Computed properties of Cu4Mg2SiGeSe4S4 (Amm2)

This crystal was derived from Cu2ZnGeS4 (I-42m) by replacing 50% of the Ge by Si in an ordered pattern, then replacing Zn by Mg, then replacing 50% of the S by Se in an ordered pattern.

Structure relaxed by HSE06 in the program VASP. Also run on that structure: PBEsol+U (Quantum ESPRESSO; U = 6 eV on Cu 3d with atomic projectors). Relaxed separately: r2SCAN (VASP).

Computing times, on virtual CPUs of a shared AMD EPYC server
Method | k-points | One run
HSE06 (VASP) | 2×2×2 | not given
r2SCAN (VASP) | 4×4×3 | not given
PBEsol+U (Quantum ESPRESSO) | 4×4×3 | 4.7 min on 4 CPUs
SCAN (VASP) | 4×4×3 | not given
TASK (GPAW) | 4×4×3 | not given
MN12-SX (VASP) | 2×2×2 | not given
One run is the wall time to compute the 16-atom cell from scratch, at fixed geometry with those k-points, plus any analysis of its bands, orbitals and charges, which differs between methods. Semilocal runs correct the energies, forces and stresses of HSE06 (VASP) for a coarse k-mesh, and a single run's time leaves them out.

The formation energy's elemental references include the S8 molecule. The HSE06 k-mesh is coarse, which can put its gap about 0.1 eV off.

The crystal is orthorhombic (Amm2). Its primitive cell in POSCAR format:
Cu4Mg2SiGeSe4S4
1.0
2.7918 2.7918 -5.3652
2.7918 2.7918 5.3652
5.547 -5.547 0
S Se Cu Mg Si Ge
4 4 4 2 1 1
Direct
0.6256 0.3744 0.2204
0.1296 0.8704 0.7284
0.6256 0.3744 0.7796
0.1296 0.8704 0.2716
0.1476 0.3912 0
0.633 0.8916 0.5
0.6088 0.8524 0
0.1084 0.367 0.5
0.9888 0.5106 0.2467
0.4894 0.0112 0.7533
0.9888 0.5106 0.7533
0.4894 0.0112 0.2467
0.0133 0.9867 0
0.5129 0.4871 0.5
0.5059 0.4941 0
0.0032 0.9968 0.5

Property | HSE06 | r2SCAN | PBEsol+U
Band gap (eV) | 1.91 | 1.04 | 1.06
Formation energy (eV/atom) | −0.715 | −0.699 | n/a
Volume per atom (Å³) | 20.77 | 20.48 | n/a
Harmonic-mean electron mass (m_e) | n/a | 0.240 | n/a

In HSE06 the gap is direct in this ordered cell; the valence edge is mainly Cu d and Se p.

At 0 K, the machine-learned potential PET-OMAD-S+D3(BJ) finds no imaginary vibration in a supercell of 64 atoms. Its HSE06 energy of mixing from Cu4Mg2SiGeS8 and Cu4Mg2SiGeSe8 in the Amm2 structure is +7 meV/atom.